Relaxed structures: Cu3SbS4

In Cu3SbS4, one Cu atom in 12 (site 1 of 2) was replaced by Li or Si. All runs used one cell of 32 atoms, in which the atoms and the lattice relaxed.

Li substituting for Cu (site 1 of 2) in Cu3SbS4 (Pmn21), 1 in 12, relaxed in r2SCAN:
32
Lattice="0 6.5573 6.2767 0 -6.5611 6.2807 7.5835 -0.0019 6.2787" pbc="T T T"
S 0 -1.194 2.317
Sb 0 1.1 3.127
S 1.908 -2.299 5.405
S 3.793 1.17 5.434
S 0 1.204 5.532
S 0 -5.455 5.589
Cu 1.888 -4.403 6.318
Li 0 -1.091 6.263
Sb 3.795 -1.095 6.273
Cu 1.911 2.188 6.294
Cu 0 5.478 6.31
S 1.981 -4.305 8.596
S 1.989 2.228 8.572
S 5.602 2.255 8.594
S 0 -1.167 8.679
S 3.791 -1.106 8.704
S 3.792 5.454 8.702
Cu 3.786 -5.477 9.427
Cu 5.672 -2.199 9.402
Sb 0 1.104 9.43
Cu 3.797 1.082 9.425
Cu 1.911 4.36 9.4
Cu 1.921 -2.172 9.456
Cu 5.663 4.387 9.454
S 5.675 -2.301 11.684
S 1.815 -2.234 11.742
S 3.791 1.168 11.713
S 5.768 4.325 11.74
Cu 5.696 -4.405 12.597
Sb 3.788 -1.097 12.551
Cu 5.673 2.186 12.573
S 5.594 2.226 14.85

Li substituting for Cu (site 1 of 2) in Cu3SbS4 (Pmn21), 1 in 12, relaxed in PBEsol:
32
Lattice="0 6.4992 6.2237 0 -6.5104 6.2353 7.5282 -0.0056 6.2295" pbc="T T T"
S 0 -1.228 2.289
Sb 0 1.09 3.092
S 1.871 -2.305 5.349
S 3.769 1.192 5.38
S 0 1.199 5.515
S 0 -5.424 5.594
Li 0 -1.084 6.218
Sb 3.762 -1.086 6.226
Cu 1.903 2.164 6.236
Cu 1.874 -4.374 6.273
Cu 0 5.421 6.257
S 2.001 -4.255 8.525
S 2.011 2.216 8.487
S 5.527 2.25 8.519
S 0 -1.195 8.611
S 3.765 -1.097 8.678
S 3.763 5.408 8.672
Cu 5.633 -2.187 9.323
Cu 1.895 4.317 9.317
Cu 3.758 -5.438 9.356
Cu 1.905 -2.153 9.384
Sb 0 1.095 9.357
Cu 3.77 1.067 9.35
Cu 5.623 4.352 9.378
S 5.657 -2.31 11.578
S 1.78 -2.234 11.643
S 3.759 1.186 11.61
S 5.748 4.27 11.637
Cu 5.654 -4.379 12.502
Sb 3.767 -1.092 12.456
Cu 5.625 2.159 12.466
S 5.517 2.21 14.717

Li substituting for Cu (site 1 of 2) in Cu3SbS4 (Pmn21), 1 in 12, relaxed in HSE06:
32
Lattice="0 6.6014 6.3067 0 -6.5981 6.3033 7.644 0.0016 6.305" pbc="T T T"
S 0 -1.117 2.345
Sb 0 1.123 3.14
S 0 -5.443 5.542
S 1.956 -2.272 5.466
S 3.82 1.12 5.479
S 0 1.2 5.507
Cu 1.919 -4.432 6.336
Li 0 -1.077 6.275
Sb 3.842 -1.11 6.292
Cu 1.919 2.185 6.328
Cu 0 5.562 6.325
S 1.946 2.231 8.646
S 1.95 -4.358 8.65
S 0 -1.111 8.699
S 3.82 -1.136 8.676
S 5.694 2.242 8.652
S 3.824 5.464 8.677
Cu 3.822 -5.544 9.457
Cu 1.92 -2.174 9.489
Cu 5.723 -2.182 9.458
Sb 0 1.121 9.464
Cu 3.822 1.056 9.458
Cu 1.921 4.418 9.459
Cu 5.724 4.426 9.491
S 5.688 -2.27 11.77
S 1.858 -2.225 11.811
S 3.824 1.122 11.784
S 5.786 4.375 11.812
Cu 5.725 -4.43 12.641
Sb 3.802 -1.108 12.597
Cu 5.725 2.187 12.633
S 5.698 2.233 14.951

Si substituting for Cu (site 1 of 2) in Cu3SbS4 (Pmn21), 1 in 12, relaxed in r2SCAN:
32
Lattice="0 6.4856 6.306 0 -6.4901 6.3106 7.6933 -0.0022 6.3083" pbc="T T T"
S 0 -1.071 2.109
Sb 0 1.108 3.235
S 0 -5.439 5.379
S 1.58 -2.143 5.443
S 3.88 1.188 5.488
Cu 0 5.414 6.133
Cu 1.825 -4.384 6.194
Sb 3.954 -1.144 6.331
S 0 0.989 6.428
Cu 2.074 2.181 6.45
Si 0 -1.153 6.496
S 1.982 -4.357 8.463
S 5.711 2.13 8.461
S 0 -1.497 8.627
S 2.112 2.364 8.748
S 5.582 -4.124 8.75
S 3.873 -1.029 8.844
S 3.82 5.459 8.842
Sb 0 1.132 9.164
Cu 2.084 -2.286 9.442
Cu 5.858 -1.971 9.431
Cu 5.61 4.202 9.439
Cu 1.836 4.517 9.429
Cu 3.782 -5.333 9.507
Cu 3.912 1.155 9.504
S 1.723 -2.333 11.685
S 5.97 4.155 11.682
S 6.113 -2.146 11.752
S 3.813 1.186 11.796
Cu 5.868 -4.386 12.502
Sb 3.74 -1.146 12.64
Cu 5.62 2.179 12.758

Si substituting for Cu (site 1 of 2) in Cu3SbS4 (Pmn21), 1 in 12, relaxed in PBEsol:
32
Lattice="0 6.4461 6.2597 0 -6.4436 6.2572 7.5981 0.0012 6.2584" pbc="T T T"
S 0 -1.078 2.104
Sb 0 1.109 3.241
S 0 -5.378 5.387
S 1.599 -2.157 5.379
S 3.819 1.213 5.429
Cu 0 5.407 6.111
Cu 1.828 -4.337 6.152
Sb 3.921 -1.132 6.282
S 0 0.982 6.347
Si 0 -1.167 6.427
Cu 2.023 2.166 6.394
S 1.991 -4.324 8.396
S 5.607 2.121 8.398
S 0 -1.552 8.541
S 5.499 -4.061 8.655
S 2.099 2.384 8.656
S 3.803 -1.009 8.812
S 3.795 5.436 8.813
Sb 0 1.112 9.106
Cu 3.757 -5.289 9.427
Cu 2.034 -2.266 9.356
Cu 5.774 -1.94 9.367
Cu 3.841 1.156 9.428
Cu 5.564 4.179 9.358
Cu 1.824 4.505 9.368
S 1.654 -2.338 11.571
S 5.999 -2.155 11.637
S 5.944 4.107 11.572
S 3.779 1.214 11.688
Cu 5.77 -4.336 12.41
Sb 3.677 -1.131 12.54
Cu 5.575 2.167 12.652

Si substituting for Cu (site 1 of 2) in Cu3SbS4 (Pmn21), 1 in 12, relaxed in HSE06:
32
Lattice="0 6.5318 6.3071 0 -6.6048 6.3821 7.6705 -0.0365 6.3446" pbc="T T T"
S 0 -1.027 2.115
Sb 0 1.122 3.239
S 3.869 1.096 5.496
S 1.606 -2.135 5.565
Cu 0 5.428 6.109
Cu 1.791 -4.498 6.243
Sb 3.921 -1.147 6.37
S 0 0.993 6.491
Cu 2.112 2.162 6.504
Si 0 -1.122 6.58
S 1.922 -4.446 8.529
S 5.748 2.122 8.491
S 0 -1.385 8.737
S 3.882 -1.137 8.79
S 2.075 2.295 8.836
S 3.789 5.431 8.753
S 5.596 -4.274 8.874
Sb 0 1.122 9.192
Cu 2.109 -2.391 9.525
Cu 5.903 -2.069 9.495
Cu 3.946 1.06 9.516
Cu 5.561 4.178 9.487
Cu 1.767 4.499 9.458
Cu 3.725 -5.508 9.554
S 0 0.962 11.623
S 1.838 -2.401 11.809
S 3.801 1.06 11.841
S 5.833 4.167 11.772
S 6.064 -2.172 11.909
Cu 5.88 -4.535 12.588
Sb 3.75 -1.183 12.715
Cu 5.559 2.126 12.849
